WMoAsPBr2 (P3m1)

This crystal was derived from WMoAs2Br2 (P3m1; itself made from WS2 by substitution) by making a 1 + 1 superlattice of As and P (0001) planes.

How was it computed?
r2SCAN+D3(BJ): meta-GGA DFT (VASP), gave the structure
G0W0@HSE06: many-body GW (VASP), at the r2SCAN+D3(BJ) geometry

Computing times, on virtual CPUs of a shared AMD EPYC server
Method | k-points | One run
r2SCAN+D3(BJ) (VASP) | 10×10×2 | not given
r2SCAN+D3(BJ) (GPAW) | 10×10×2 | 1.9 min on 4 CPUs
r2SCAN+rVV10 (VASP) | 10×10×2 | not given
mTASK (VASP) | 10×10×2 | not given
HSE06+D3(BJ) (VASP) | 5×5×1 | not given
PBEsol0 (PySCF) | 5×5×1 | not given
G0W0@HSE06 (VASP) | 6×6×1 | not given
evGW@r2SCAN (VASP) | 6×6×1 | not given
RPA@r2SCAN (VASP) | n/a | not given
PBEsol+DMFT (w2dynamics) | 12×12×4 | not given
One run is the wall time to compute the 6-atom cell from scratch, at fixed geometry with those k-points, plus any analysis of its bands, orbitals and charges, which differs between methods. The RPA's time for a cell covers about twenty starts of its program, on the primitive cell and several k-meshes, which count as one run. DMFT's k-points and times are for primitive cells, which can have fewer atoms, and one run covers its bands and all the iterations of its loop.

The G0W0@HSE06 gap is rough, as its basis and k-mesh aren't fully converged. Spin-orbit coupling is left out of the properties listed below, though the crystal holds W. The formation energy's elemental references include the Br2 molecule and orthorhombic P.

What does the calculation predict?
Property | Method and value
Band gap (eV) | r2SCAN+D3(BJ) gives 0.30, G0W0@HSE06 gives 0.72
Formation energy (eV/atom) | r2SCAN+D3(BJ) gives −0.223
Volume per atom (Å³) | r2SCAN+D3(BJ) gives 19.75
Harmonic-mean electron mass (m_e) | r2SCAN+D3(BJ) gives 0.519

In r2SCAN+D3(BJ) the gap is indirect; the valence edge is mainly Mo d and P p. evGW@r2SCAN tends to overestimate gaps. The self-consistent evGW@r2SCAN in the program VASP gives a band gap of 0.63 eV. The hybrid PBEsol0 in the program PySCF disagrees on the band gap, giving 1.41 eV. The machine-learned potential SevenNet-0+D3(BJ) disagrees on the formation energy, giving −0.371 eV/atom. Dynamical mean-field theory (PBEsol+DMFT in w2dynamics; U = 3.7 eV and J = 0.53 eV on Mo d; a static U of 2 eV on As p and 3 eV on Br p and 2 eV on P p) describes the paramagnet at 600 K. Such results depend on U and J, and some true Mott insulators stay metals. The paramagnet is a semimetal, or has a gap too narrow to survive at this temperature. It has no large unscreened d moment.

What is known of its stability?
At 0 K, the machine-learned potential SevenNet-0+D3(BJ) finds it unstable, with imaginary vibration in a supercell of 24 atoms (down to 87i cm⁻¹). The RPA's numerical error is about 5 meV per atom in a crystal with a clear gap and 15 in one without, or at times three times that, so it doesn't resolve smaller differences. In RPA@r2SCAN (VASP), at the r2SCAN+D3(BJ) geometry, this crystal's formation energy from the elements is −0.175 eV/atom.

Where are the atoms?
The crystal is trigonal, P3m1 (No. 156), with a = 3.254 Å, c = 12.926 Å. Its sites are P 1c (2/3, 1/3, 0.8798); As 1b (1/3, 2/3, 0.3822); Br 1c (2/3, 1/3, 0.6192), 1b (1/3, 2/3, 0.1109); Mo 1b (1/3, 2/3, 0.7578); W 1c (2/3, 1/3, 0.2501).